SnGe2SiTe4S4 (P2)

SnGe2SiTe4S4 was derived from SnGe2SiSe8 (P-4; itself made from GeSe2 by substitution) by replacing Se by Te, then replacing 50% of the Te by S in an ordered pattern.

GPAW relaxed the cell in PBEsol, with GPAW's PBE PAW data sets, plane waves to 550 eV, Gaussian smearing of 0.02 eV. That geometry also served for the hybrid HSE06 (VASP). A copy was also relaxed with the machine-learned potential MACE-MPA-0+D3(BJ).

Computing times, on virtual CPUs of a shared Intel Xeon server
Method | k-points | One run
PBEsol (GPAW) | 4×4×2 | 2.9 min on 2 CPUs
r2SCAN (VASP) | 4×4×2 | not given
SCAN+rVV10 (VASP) | 4×4×2 | not given
HSE06 (VASP) | 2×2×1 | not given
MACE-MPA-0+D3(BJ) | n/a | under 1 s on 1 CPU
One run is the wall time to compute the 12-atom cell from scratch, at fixed geometry with those k-points, plus any analysis of its bands, orbitals and charges, which differs between methods.

Spin-orbit coupling is left out of the properties listed below, though the crystal holds Te. The formation energy's elemental references include the S8 molecule.

Method | Band gap (eV) | Formation energy (eV/atom) | Volume per atom (Å³) | Bulk modulus (GPa)
PBEsol | 0.49 | −0.187 | 29.38 | n/a
HSE06 | 1.32 | n/a | n/a | n/a
MACE-MPA-0+D3(BJ) | n/a | −0.227 | 28.39 | 28

In PBEsol the gap is direct; the valence edge is mainly Te p; the conduction edge is mainly Te p and Ge s. The hybrid MN12-SX in the program VASP has no result, as it failed a test of convergence.

At 0 K, MACE-MPA-0+D3(BJ) finds no imaginary vibration in a supercell of 48 atoms. Its PBEsol energy of mixing from SnGe2SiTe8 and SnGe2SiS8 in the P-4 structure is +18 meV/atom.

Monoclinic, P2 (No. 3), with a = 5.718 Å, b = 9.889 Å, c = 6.235 Å, β = 90.5°
Si 1a (0, 0.507, 0)
Ge 1c (1/2, 0.732, 0), 1b (0, 0.256, 1/2)
S 2e (0.228, 0.136, 0.278), 2e (0.243, 0.613, 0.206)
Te 2e (0.723, 0.386, 0.245), 2e (0.208, 0.865, 0.764)
Sn 1d (1/2, 0.007, 1/2)